Tetragonal LuCoSi from first principles

LuCoSi was modelled from YFeSi (P4/nmm) by replacing Fe by Co, then replacing Y by Lu.

Method
Our DFT code relaxed the cell in PBEsol, with our DFT code's soft PAW datasets, plane waves to 420 eV, Gaussian smearing of 0.1 eV. That geometry also served for r2SCAN+SOC (VASP). A copy was also relaxed with the hybrid HSE06 (our DFT code) and the machine-learned potential SevenNet-0.

Computing times, on virtual CPUs of a shared AMD EPYC server
Method | k-points | One run
PBEsol (our DFT code) | 10×10×6 | 38 s on 1 CPU
r2SCAN (our DFT code) | 10×10×6 | 50 s on 1 CPU
r2SCAN+SOC (VASP) | 10×10×6 | not given
HSE06 (our DFT code) | 8×8×5 | 49 s on 4 CPUs
HISS (our DFT code) | 8×8×5 | 54 s on 4 CPUs
SevenNet-0 | n/a | under 1 s on 1 CPU
PBEsol+DMFT (w2dynamics) | 10×10×6 | not given
One run is the wall time to compute the 6-atom cell from scratch, at fixed geometry with those k-points, plus any analysis of its bands, orbitals and charges, which differs between methods. DMFT's k-points and times are for primitive cells, which can have fewer atoms, and one run covers its bands and all the iterations of its loop.

The properties listed below are for a state with no moment on Co. HSE06 tends to make a metal's bands too wide and its moments too large, so a GGA is often nearer to measurement. The density of states is a broadened average over interpolated bands, and can be 20% or more from the value at the Fermi level itself.

Structure
The crystal is tetragonal (P4/nmm). Its primitive cell in extended XYZ format, in Å:
6
Lattice="3.8303 0 0 0 3.8303 0 0 0 6.4789" pbc="T T T"
Si 1.915 0 5.191
Si 0 1.915 1.288
Co 0 0 0
Co 1.915 1.915 0
Lu 1.915 0 2.103
Lu 0 1.915 4.376

Properties
Property | Method and value
Formation energy (eV/atom) | PBEsol gives −0.812, HSE06 gives −0.649, SevenNet-0 gives −0.799
Volume per atom (Å³) | PBEsol gives 15.84, HSE06 gives 16.41, SevenNet-0 gives 16.66
Bulk modulus (GPa) | PBEsol gives 118, HSE06 gives 114, SevenNet-0 gives 90
Density of states at E_F (states/eV per atom) | PBEsol gives 0.76, HSE06 gives 0.29, r2SCAN+SOC gives 0.63
Shear modulus (GPa) | PBEsol gives 67, HSE06 gives 82, SevenNet-0 gives 40
Debye temperature from elasticity (K) | PBEsol gives 356, HSE06 gives 395, SevenNet-0 gives 281
Highest phonon at Γ (cm⁻¹) | PBEsol gives 375, HSE06 gives 378, SevenNet-0 gives 354

It has no band gap in PBEsol, and the states at the Fermi level are mainly Lu d and Co d. It has none in HSE06 or HISS either. Dynamical mean-field theory (PBEsol+DMFT in w2dynamics; U = 7.3 eV and J = 0.88 eV on Co d; no 4f states) describes the paramagnet at 600 K. Such results depend on U and J. The paramagnet is a Fermi liquid. It has a mass enhancement of 1.1 and no large unscreened d moment.

Stability
At 0 K, PBEsol finds no imaginary vibration at the zone centre.